Relaxed structures: K2AgSb

The amount of Se in K2AgSb was varied, by putting it in place of one Sb atom in cells of 48, 32 and 16 atoms. In each cell the atoms and the lattice relaxed.

K2AgSb (Cmcm), relaxed in r2SCAN+D3(BJ):
{"group": "Cmcm", "cell": {"a": 10.35, "b": 8.271, "c": 6.186}, "sites": [["Ag", "4b", 0, 0.5, 0], ["K", "8g", 0.1721, 0.1469, 0.75], ["Sb", "4c", 0, 0.2332, 0.25]]}

K2AgSb (Cmcm), relaxed in r2SCAN50:
{"group": "Cmcm", "cell": {"a": 10.457, "b": 8.353, "c": 6.265}, "sites": [["Ag", "4b", 0, 0.5, 0], ["K", "8g", 0.1705, 0.1446, 0.75], ["Sb", "4c", 0, 0.2381, 0.25]]}

Se substituting for Sb in K2AgSb (Cmcm), 8.33% Se, relaxed in r2SCAN:
48
Lattice="-0.0055 10.4351 -6.2545 0.0055 -10.4351 -6.2545 -12.4714 -5.2112 0" pbc="T T T"
Ag -4.187 0.001 -10.956
Ag -8.325 -5.241 -10.936
K -11.269 -7.084 -9.382
Sb -6.116 -5.229 -9.382
K -11.241 -3.439 -9.382
K -2.979 -3.415 -9.382
K -7.094 -1.797 -9.382
Sb -10.243 0.005 -9.382
Sb -1.986 -0.009 -9.382
K -7.08 1.804 -9.382
K -2.895 3.431 -9.382
Ag -12.445 -10.423 -7.905
Ag -8.325 -5.241 -7.827
Ag -12.425 0.006 -7.802
Ag -4.187 0.001 -7.807
K -9.544 -12.214 -6.258
Sb -6.386 -10.432 -6.277
K -9.543 -8.639 -6.256
K -5.379 -7.01 -6.253
Sb -2.113 -5.219 -6.31
K -5.379 -3.418 -6.258
K -9.55 -1.779 -6.251
K -9.549 1.796 -6.253
K -1.241 1.767 -6.263
K -5.385 3.425 -6.256
Sb -10.518 5.226 -6.264
K -5.385 7.017 -6.251
K -1.243 8.667 -6.264
K -1.235 -8.668 -6.246
Sb -10.513 -5.21 -6.245
K -1.237 -1.769 -6.245
Sb -6.392 0.004 -6.232
Sb -2.118 5.216 -6.199
Ag -12.419 -10.429 -4.707
Ag -8.307 -5.182 -4.675
Ag -4.172 0.002 -4.685
Ag -12.451 0.012 -4.604
K -11.234 -6.987 -3.127
Sb -6.081 -5.203 -3.127
K -2.893 -3.425 -3.127
K -11.268 -3.333 -3.127
K -7.109 -1.796 -3.127
Se -10.274 0.008 -3.127
Sb -1.96 0.004 -3.127
K -7.13 1.792 -3.127
K -2.99 3.399 -3.127
Ag -8.307 -5.182 -1.579
Ag -4.172 0.002 -1.569

Se substituting for Sb in K2AgSb (Cmcm), 8.33% Se, relaxed in PBEsol:
48
Lattice="-0.0045 10.3729 -6.1785 0.0045 -10.3729 -6.1785 -12.2859 -5.1812 0" pbc="T T T"
Ag -8.2 -5.209 -10.806
Ag -4.124 0.001 -10.821
K -11.093 -7.04 -9.268
Sb -6.01 -5.199 -9.268
K -11.064 -3.409 -9.268
K -2.922 -3.383 -9.268
K -6.976 -1.795 -9.268
Sb -10.073 0.002 -9.268
Sb -1.94 -0.006 -9.268
K -6.963 1.803 -9.268
K -2.839 3.405 -9.268
Ag -12.249 -10.364 -7.794
Ag -8.2 -5.209 -7.729
Ag -12.239 0.004 -7.705
Ag -4.124 0.001 -7.715
K -9.406 -12.158 -6.178
Sb -6.306 -10.369 -6.198
K -9.408 -8.578 -6.174
K -1.23 -8.605 -6.171
K -5.311 -6.976 -6.177
Sb -10.373 -5.181 -6.169
Sb -2.101 -5.186 -6.234
K -5.313 -3.39 -6.182
K -9.411 -1.785 -6.179
K -1.233 -1.766 -6.17
Sb -6.31 0.004 -6.159
K -9.413 1.795 -6.183
K -1.234 1.768 -6.186
K -5.316 3.397 -6.18
Sb -10.378 5.191 -6.188
K -5.317 6.982 -6.175
K -1.238 8.607 -6.187
Sb -2.105 5.187 -6.123
Ag -12.235 -10.369 -4.652
Ag -8.185 -5.155 -4.62
Ag -12.254 0.009 -4.563
Ag -4.111 0.004 -4.628
K -11.063 -6.961 -3.089
Sb -5.977 -5.171 -3.089
K -2.839 -3.396 -3.089
K -11.09 -3.322 -3.089
K -6.983 -1.792 -3.089
Se -10.135 0.005 -3.089
Sb -1.916 0.005 -3.089
K -7.01 1.791 -3.089
K -2.932 3.371 -3.089
Ag -8.185 -5.155 -1.559
Ag -4.111 0.004 -1.551

Se substituting for Sb in K2AgSb (Cmcm), 8.33% Se, relaxed in r2SCAN+D3(BJ):
48
Lattice="-0.0042 10.297 -6.1675 0.0042 -10.297 -6.1675 -12.3773 -5.1437 0" pbc="T T T"
Ag -8.263 -5.169 -10.789
Ag -4.153 0.004 -10.803
K -11.194 -7.006 -9.251
Sb -6.052 -5.163 -9.251
K -11.165 -3.386 -9.251
K -2.961 -3.365 -9.251
K -7.049 -1.78 -9.251
Sb -10.143 0.002 -9.251
Sb -1.946 -0.012 -9.251
K -7.035 1.791 -9.251
K -2.878 3.38 -9.251
Ag -12.346 -10.282 -7.787
Ag -8.263 -5.169 -7.714
Ag -12.327 0.003 -7.689
Ag -4.153 0.004 -7.699
K -9.465 -12.06 -6.184
Sb -6.359 -10.293 -6.188
K -9.466 -8.525 -6.177
K -1.219 -8.548 -6.157
K -5.327 -6.925 -6.167
Sb -2.122 -5.152 -6.22
Sb -10.457 -5.144 -6.156
K -5.326 -3.366 -6.171
K -9.47 -1.763 -6.151
K -1.221 -1.754 -6.158
K -1.224 1.749 -6.178
K -9.47 1.772 -6.158
K -5.331 3.372 -6.168
Sb -10.461 5.153 -6.179
K -5.33 6.931 -6.164
K -1.225 8.543 -6.177
Sb -6.363 0.004 -6.147
Sb -2.126 5.145 -6.115
Ag -12.323 -10.294 -4.646
Ag -8.246 -5.113 -4.608
Ag -4.141 0.003 -4.62
Ag -12.35 0.015 -4.548
K -11.162 -6.908 -3.084
Sb -6.012 -5.13 -3.084
K -2.878 -3.375 -3.084
K -11.197 -3.279 -3.084
K -7.071 -1.775 -3.084
Se -10.168 0.001 -3.084
Sb -1.923 0.006 -3.084
K -7.099 1.771 -3.084
K -2.975 3.348 -3.084
Ag -8.246 -5.113 -1.559
Ag -4.141 0.003 -1.548

Se substituting for Sb in K2AgSb (Cmcm), 8.33% Se, relaxed in HSE06:
48
Lattice="-0.0054 10.5173 -6.3204 0.0054 -10.5173 -6.3204 -12.5286 -5.2523 0" pbc="T T T"
Ag -8.365 -5.278 -11.053
Ag -4.206 0.006 -11.074
K -11.323 -7.125 -9.481
Sb -6.158 -5.27 -9.481
K -11.309 -3.462 -9.481
K -2.99 -3.445 -9.481
K -7.13 -1.809 -9.481
Sb -10.305 0.006 -9.481
Sb -2.011 -0.01 -9.481
K -7.118 1.819 -9.481
K -2.921 3.456 -9.481
Ag -12.492 -10.5 -7.961
Ag -8.365 -5.278 -7.909
Ag -12.485 0.004 -7.881
Ag -4.206 0.006 -7.887
Sb -2.121 -5.262 -6.373
K -9.573 -12.321 -6.303
Sb -6.403 -10.514 -6.345
K -9.572 -8.696 -6.295
K -1.233 -8.731 -6.312
K -5.397 -7.064 -6.32
Sb -10.551 -5.251 -6.311
K -5.396 -3.447 -6.322
K -9.578 -1.804 -6.338
K -1.233 -1.791 -6.314
Sb -6.409 0.003 -6.296
K -9.578 1.821 -6.346
K -1.238 1.786 -6.329
K -5.402 3.453 -6.32
Sb -10.556 5.267 -6.329
Sb -2.126 5.255 -6.268
K -5.402 7.07 -6.319
K -1.239 8.727 -6.327
Ag -12.479 -10.513 -4.76
Ag -8.354 -5.222 -4.717
Ag -12.497 0.018 -4.679
Ag -4.191 0 -4.736
K -11.3 -7.043 -3.16
Sb -6.124 -5.246 -3.16
K -2.915 -3.455 -3.16
K -11.325 -3.375 -3.16
K -7.133 -1.816 -3.16
Se -10.369 0.004 -3.16
Sb -1.984 0.004 -3.16
K -7.156 1.806 -3.16
K -2.999 3.433 -3.16
Ag -8.354 -5.222 -1.603
Ag -4.191 0 -1.585

Se substituting for Sb in K2AgSb (Cmcm), 12.5% Se, spin-polarized, relaxed in r2SCAN:
{"group": "Amm2", "cell": {"a": 10.395, "b": 12.472, "c": 16.703}, "sites": [["Ag", "4d", 0, 0.1228, 0], ["Ag", "4d", 0, 0.1261, 0.4997], ["Ag", "4e", 0.5, 0.1165, 0.7483], ["Ag", "4e", 0.5, 0.1271, 0.2524], ["K", "4c", 0.1717, 0, 0.3237], ["K", "4c", 0.1797, 0, 0.8222], ["K", "4c", 0.3271, 0, 0.5708], ["K", "4c", 0.3281, 0, 0.0742], ["K", "8f", 0.1703, 0.2499, 0.1761], ["K", "8f", 0.3299, 0.2479, 0.9262], ["Sb", "2a", 0, 0, 0.1332], ["Sb", "2a", 0, 0, 0.6313], ["Sb", "2b", 0.5, 0, 0.3828], ["Sb", "4d", 0, 0.2473, 0.8681], ["Sb", "4e", 0.5, 0.2487, 0.6205], ["Se", "2b", 0.5, 0, 0.8833]]}

Se substituting for Sb in K2AgSb (Cmcm), 12.5% Se, spin-polarized, relaxed in PBEsol:
{"group": "Amm2", "cell": {"a": 10.334, "b": 12.339, "c": 16.452}, "sites": [["Ag", "4d", 0, 0.123, 0.9998], ["Ag", "4d", 0, 0.1256, 0.4996], ["Ag", "4e", 0.5, 0.1183, 0.7493], ["Ag", "4e", 0.5, 0.1269, 0.2523], ["K", "4c", 0.1726, 0, 0.324], ["K", "4c", 0.1791, 0, 0.8232], ["K", "4c", 0.3261, 0, 0.5719], ["K", "4c", 0.3274, 0, 0.0748], ["K", "8f", 0.171, 0.2498, 0.1754], ["K", "8f", 0.3286, 0.2489, 0.9258], ["Sb", "2a", 0, 0, 0.1338], ["Sb", "2a", 0, 0, 0.6324], ["Sb", "2b", 0.5, 0, 0.3837], ["Sb", "4d", 0, 0.2479, 0.8673], ["Sb", "4e", 0.5, 0.2483, 0.6198], ["Se", "2b", 0.5, 0, 0.8813]]}

Se substituting for Sb in K2AgSb (Cmcm), 12.5% Se, spin-polarized, relaxed in r2SCAN+D3(BJ):
{"group": "Amm2", "cell": {"a": 10.253, "b": 12.294, "c": 16.582}, "sites": [["Ag", "4d", 0, 0.123, 0], ["Ag", "4d", 0, 0.1261, 0.4996], ["Ag", "4e", 0.5, 0.1167, 0.7484], ["Ag", "4e", 0.5, 0.1272, 0.2525], ["K", "4c", 0.1723, 0, 0.3232], ["K", "4c", 0.1812, 0, 0.8214], ["K", "4c", 0.3266, 0, 0.5707], ["K", "4c", 0.3276, 0, 0.0728], ["K", "8f", 0.1709, 0.2498, 0.1766], ["K", "8f", 0.3296, 0.2471, 0.9269], ["Sb", "2a", 0, 0, 0.1344], ["Sb", "2a", 0, 0, 0.6326], ["Sb", "2b", 0.5, 0, 0.3842], ["Sb", "4d", 0, 0.2471, 0.8667], ["Sb", "4e", 0.5, 0.2492, 0.6191], ["Se", "2b", 0.5, 0, 0.8858]]}

Se substituting for Sb in K2AgSb (Cmcm), 25% Se, relaxed in r2SCAN:
{"group": "Imm2", "cell": {"a": 10.314, "b": 12.501, "c": 8.249}, "sites": [["Ag", "4d", 0, 0.121, 0.5019], ["Ag", "4d", 0, 0.3866, 0.4948], ["K", "4c", 0.173, 0.5, 0.1406], ["K", "4c", 0.1816, 0, 0.147], ["K", "8e", 0.1683, 0.2525, 0.8499], ["Sb", "2a", 0, 0, 0.7739], ["Sb", "4d", 0, 0.2508, 0.2428], ["Se", "2b", 0, 0.5, 0.7723]]}

Se substituting for Sb in K2AgSb (Cmcm), 25% Se, relaxed in PBEsol:
{"group": "Imm2", "cell": {"a": 10.278, "b": 12.304, "c": 8.132}, "sites": [["Ag", "4d", 0, 0.1229, 0.5022], ["Ag", "4d", 0, 0.3832, 0.4991], ["K", "4c", 0.1744, 0.5, 0.1427], ["K", "4c", 0.1802, 0, 0.1476], ["K", "8e", 0.17, 0.2523, 0.849], ["Sb", "2a", 0, 0, 0.7747], ["Sb", "4d", 0, 0.2524, 0.2393], ["Se", "2b", 0, 0.5, 0.7673]]}

Se substituting for Sb in K2AgSb (Cmcm), 25% Se, relaxed in r2SCAN+D3(BJ):
{"group": "Imm2", "cell": {"a": 10.182, "b": 12.253, "c": 8.198}, "sites": [["Ag", "4d", 0, 0.1159, 0.4966], ["Ag", "4d", 0, 0.3763, 0.5038], ["K", "4c", 0.1737, 0, 0.1396], ["K", "4c", 0.1823, 0.5, 0.1453], ["K", "8e", 0.1691, 0.2462, 0.8511], ["Sb", "2b", 0, 0.5, 0.7759], ["Sb", "4d", 0, 0.2492, 0.238], ["Se", "2a", 0, 0, 0.7731]]}
